Relaxed structures: Co2TiO4

In Co2TiO4, one Ti atom in 4 was replaced by Zr or Ta. All runs used one cell of 28 atoms, in which the atoms and the lattice relaxed.

Co2TiO4 (Imma), spin-polarized, not the ground state, relaxed in r2SCAN:
{"group": "Imma", "cell": {"a": 5.886, "b": 5.948, "c": 8.512}, "sites": [["Co", "4c", 0.25, 0.25, 0.25], ["Co", "4e", 0, 0.25, 0.6345], ["O", "8h", 0, 0.0123, 0.2296], ["O", "8i", 0.2241, 0.25, 0.9983], ["Ti", "4a", 0, 0, 0]]}

Co2TiO4 (Imma), spin-polarized, not the ground state, relaxed in PBEsol:
{"group": "Imma", "cell": {"a": 5.736, "b": 5.928, "c": 8.442}, "sites": [["Co", "4c", 0.25, 0.25, 0.25], ["Co", "4e", 0, 0.25, 0.6356], ["O", "8h", 0, 0.0095, 0.2324], ["O", "8i", 0.2304, 0.25, 0.9997], ["Ti", "4a", 0, 0, 0]]}

Co2TiO4 (Imma), spin-polarized, not the ground state, relaxed in r2SCAN+rVV10:
{"group": "Imma", "cell": {"a": 5.867, "b": 5.934, "c": 8.484}, "sites": [["Co", "4c", 0.25, 0.25, 0.25], ["Co", "4e", 0, 0.25, 0.6342], ["O", "8h", 0, 0.0121, 0.2301], ["O", "8i", 0.2246, 0.25, 0.9984], ["Ti", "4a", 0, 0, 0]]}

Zr substituting for Ti in Co2TiO4 (Imma), 1 in 4, spin-polarized, not the ground state, relaxed in r2SCAN:
{"group": "P2/m", "cell": {"a": 6.048, "b": 5.908, "c": 8.54, "beta": 90.06}, "sites": [["Co", "2m", 0.2488, 0, 0.3686], ["Co", "2n", 0.247, 0.5, 0.1392], ["Co", "4o", 0.2464, 0.2504, 0.7461], ["O", "2m", 0.009, 0, 0.7702], ["O", "2m", 0.4804, 0, 0.7556], ["O", "2n", 0.0139, 0.5, 0.7284], ["O", "2n", 0.4873, 0.5, 0.7286], ["O", "4o", 0.2374, 0.2309, 0.0006], ["O", "4o", 0.2491, 0.2786, 0.4973], ["Ti", "1a", 0, 0, 0], ["Ti", "1f", 0, 0.5, 0.5], ["Ti", "1h", 0.5, 0.5, 0.5], ["Zr", "1d", 0.5, 0, 0]]}

Zr substituting for Ti in Co2TiO4 (Imma), 1 in 4, spin-polarized, not the ground state, relaxed in PBEsol:
{"group": "P2/m", "cell": {"a": 6.029, "b": 5.751, "c": 8.471, "beta": 90.14}, "sites": [["Co", "2m", 0.2479, 0, 0.6335], ["Co", "2n", 0.2496, 0.5, 0.8599], ["Co", "4o", 0.2461, 0.2523, 0.2537], ["O", "2m", 0.0067, 0, 0.2326], ["O", "2m", 0.4838, 0, 0.2464], ["O", "2n", 0.0082, 0.5, 0.2692], ["O", "2n", 0.4895, 0.5, 0.2681], ["O", "4o", 0.2369, 0.2374, 0.0013], ["O", "4o", 0.2496, 0.2721, 0.5011], ["Ti", "1a", 0, 0, 0], ["Ti", "1f", 0, 0.5, 0.5], ["Ti", "1h", 0.5, 0.5, 0.5], ["Zr", "1d", 0.5, 0, 0]]}

Zr substituting for Ti in Co2TiO4 (Imma), 1 in 4, spin-polarized, not the ground state, relaxed in r2SCAN+rVV10:
{"group": "P2/m", "cell": {"a": 6.036, "b": 5.889, "c": 8.509, "beta": 90.03}, "sites": [["Co", "2m", 0.2486, 0, 0.3688], ["Co", "2n", 0.2474, 0.5, 0.1389], ["Co", "4o", 0.2464, 0.2505, 0.7463], ["O", "2m", 0.0089, 0, 0.7697], ["O", "2m", 0.4805, 0, 0.755], ["O", "2n", 0.0136, 0.5, 0.729], ["O", "2n", 0.4871, 0.5, 0.7293], ["O", "4o", 0.2373, 0.2314, 0.0004], ["O", "4o", 0.2491, 0.2783, 0.4974], ["Ti", "1a", 0, 0, 0], ["Ti", "1f", 0, 0.5, 0.5], ["Ti", "1h", 0.5, 0.5, 0.5], ["Zr", "1d", 0.5, 0, 0]]}

Ta substituting for Ti in Co2TiO4 (Imma), 1 in 4, spin-polarized, not the ground state, relaxed in r2SCAN:
{"group": "P2/m", "cell": {"a": 5.984, "b": 5.926, "c": 8.541, "beta": 90.19}, "sites": [["Co", "2m", 0.2439, 0, 0.6301], ["Co", "2n", 0.251, 0.5, 0.8612], ["Co", "4o", 0.2468, 0.2516, 0.2528], ["O", "2m", 0.0138, 0, 0.2295], ["O", "2m", 0.4901, 0, 0.2324], ["O", "2n", 0.0111, 0.5, 0.2716], ["O", "2n", 0.4842, 0.5, 0.2708], ["O", "4o", 0.2498, 0.2761, 0.5021], ["O", "4o", 0.2527, 0.2291, 0.9967], ["Ta", "1d", 0.5, 0, 0], ["Ti", "1a", 0, 0, 0], ["Ti", "1f", 0, 0.5, 0.5], ["Ti", "1h", 0.5, 0.5, 0.5]]}

Ta substituting for Ti in Co2TiO4 (Imma), 1 in 4, spin-polarized, not the ground state, relaxed in PBEsol:
{"group": "P2/m", "cell": {"a": 5.979, "b": 5.75, "c": 8.5, "beta": 90.05}, "sites": [["Co", "2m", 0.242, 0, 0.6335], ["Co", "2n", 0.25, 0.5, 0.8579], ["Co", "4o", 0.248, 0.2537, 0.2544], ["O", "2m", 0.0113, 0, 0.2296], ["O", "2m", 0.4942, 0, 0.2346], ["O", "2n", 0.0082, 0.5, 0.2694], ["O", "2n", 0.4896, 0.5, 0.2689], ["O", "4o", 0.2499, 0.2334, 0.998], ["O", "4o", 0.25, 0.2705, 0.501], ["Ta", "1d", 0.5, 0, 0], ["Ti", "1a", 0, 0, 0], ["Ti", "1f", 0, 0.5, 0.5], ["Ti", "1h", 0.5, 0.5, 0.5]]}

Ta substituting for Ti in Co2TiO4 (Imma), 1 in 4, spin-polarized, not the ground state, relaxed in r2SCAN+rVV10:
{"group": "P2/m", "cell": {"a": 5.971, "b": 5.905, "c": 8.511, "beta": 90.22}, "sites": [["Co", "2m", 0.2434, 0, 0.6297], ["Co", "2n", 0.251, 0.5, 0.8615], ["Co", "4o", 0.247, 0.2515, 0.2527], ["O", "2m", 0.0136, 0, 0.2298], ["O", "2m", 0.4907, 0, 0.2331], ["O", "2n", 0.0109, 0.5, 0.2711], ["O", "2n", 0.4846, 0.5, 0.2703], ["O", "4o", 0.2498, 0.2757, 0.5019], ["O", "4o", 0.2522, 0.2296, 0.997], ["Ta", "1d", 0.5, 0, 0], ["Ti", "1a", 0, 0, 0], ["Ti", "1f", 0, 0.5, 0.5], ["Ti", "1h", 0.5, 0.5, 0.5]]}
